Y4GaN5 (C2/m)

This crystal was modelled from Sc4GaN5 (C2/m; itself made from ScN by substitution) by replacing Sc by Y.

The geometry is from HSE06 (our DFT code, 420 eV cutoff) under symmetry constraints. Values from r2SCAN (our DFT code) and the machine-learned potential PET-OMat-S follow a separate relaxation.

Computing times, on virtual CPUs of a shared AMD EPYC server
Method | k-points | One run
HSE06 (our DFT code) | 10×10×10 | 53 s on 16 CPUs
r2SCAN (our DFT code) | 11×11×11 | 2.6 min on 2 CPUs
HISS (our DFT code) | 5×5×5 | 68 s on 2 CPUs
PET-OMat-S | n/a | under 1 s on 1 CPU
One run is the wall time to compute the 10-atom cell from scratch, at fixed geometry with those k-points, plus any analysis of its bands, orbitals and charges, which differs between methods. Semilocal runs correct the energies, forces and stresses of HISS (our DFT code) for a coarse k-mesh, and a single run's time leaves them out.

A machine-learned potential finds that this structure, once disturbed, distorts and gains at least 14 meV per atom.

Monoclinic, C2/m (No. 12), with a = 11.139 Å, b = 3.367 Å, c = 8.244 Å, β = 118.4°
N 2d (0, 1/2, 1/2), 4i (0.2972, 0, 0.702), 4i (0.9073, 0, 0.091)
Y 4i (0.2981, 0, 0.197), 4i (0.0984, 0, 0.391)
Ga 2b (0, 1/2, 0)

Y has 6 N at 2.34 to 2.47 Å; Ga has 6 N at 2.28 to 2.42 Å.

Property | Method and value
Band gap (eV) | HSE06 gives 1.58, r2SCAN gives 1.03
Formation energy (eV/atom) | HSE06 gives −1.377, r2SCAN gives −1.507, PET-OMat-S gives −1.355
Volume per atom (Å³) | HSE06 gives 13.60, r2SCAN gives 13.74, PET-OMat-S gives 13.90
Bulk modulus (GPa) | PET-OMat-S gives 153
Harmonic-mean electron mass (m_e) | r2SCAN gives 0.299
Harmonic-mean hole mass (m_e) | r2SCAN gives 0.49

In HSE06 the gap is indirect. Local-orbital LDA in the program SIESTA disagrees on the band gap, giving 0.47 eV. SOGGA typically makes a semiconductor's gap 1.2 eV too narrow. SOGGA in the program VASP disagrees on the band gap, giving 0.47 eV.

At 0 K, PET-OMat-S finds it unstable, with imaginary vibration at the zone centre (down to 127i cm⁻¹).